Crystal record: Ba3NaTa4Ir4 (I4mm)

This crystal was built from SrTaIr (P4/nmm) by replacing 75% of the Sr by Ba in an ordered pattern, then replacing Sr by Na.

How was it computed?
Structure relaxed by r2SCAN in the program VASP. Relaxed separately: PBEsol (Quantum ESPRESSO), the machine-learned potential PET-MAD-S 1.6 and SG4 (VASP).

Computing times, on virtual CPUs of a shared Intel Xeon server
Method | k-points | One run
r2SCAN (VASP) | 6×6×6 | not given
PBEsol (Quantum ESPRESSO) | 6×6×6 | 5.7 min on 8 CPUs
SG4 (VASP) | 6×6×6 | not given
PET-MAD-S 1.6 | n/a | under 1 s on 1 CPU
One run is the wall time to compute the 12-atom cell from scratch, at fixed geometry with those k-points, plus any analysis of its bands, orbitals and charges, which differs between methods.

SG4 is a GGA for solids, built on the semiclassical atom's expansion to fourth order. The density of states is a broadened average over interpolated bands, and can be 20% or more from the value at the Fermi level itself.

What does the calculation predict?
Formation energy (eV/atom): r2SCAN gives −0.339, PBEsol gives −0.190, PET-MAD-S 1.6 gives −0.348, SG4 gives −0.154
Volume per atom (Å³): r2SCAN gives 26.53, PBEsol gives 25.47, PET-MAD-S 1.6 gives 27.19, SG4 gives 25.54
Bulk modulus (GPa): PET-MAD-S 1.6 gives 50
Density of states within 0.4 eV of E_F (states/eV per atom): r2SCAN gives 0.77, PBEsol gives 0.79, SG4 gives 0.79

It has no band gap in r2SCAN, and the states at the Fermi level are mainly Ta d, Ir p and Ir d.

What is known of its stability?
At 0 K, PET-MAD-S 1.6 finds no imaginary vibration in a supercell of 48 atoms.

Where are the atoms?
data_Ba3NaTa4Ir4
_symmetry_space_group_name_H-M 'I4mm'
_symmetry_Int_Tables_number 107
_cell_length_a 6.389
_cell_length_b 6.389
_cell_length_c 15.601
_cell_angle_alpha 90
_cell_angle_beta 90
_cell_angle_gamma 90
loop_
_atom_site_label
_atom_site_fract_x
_atom_site_fract_y
_atom_site_fract_z
Ba1 0 0.5 0.431
Ba2 0 0 0.5708
Na1 0 0 0.0879
Ta1 0.249 0.249 0.2473
Ir1 0 0.5 0.1695
Ir2 0 0 0.3257
Ir3 0 0 0.8256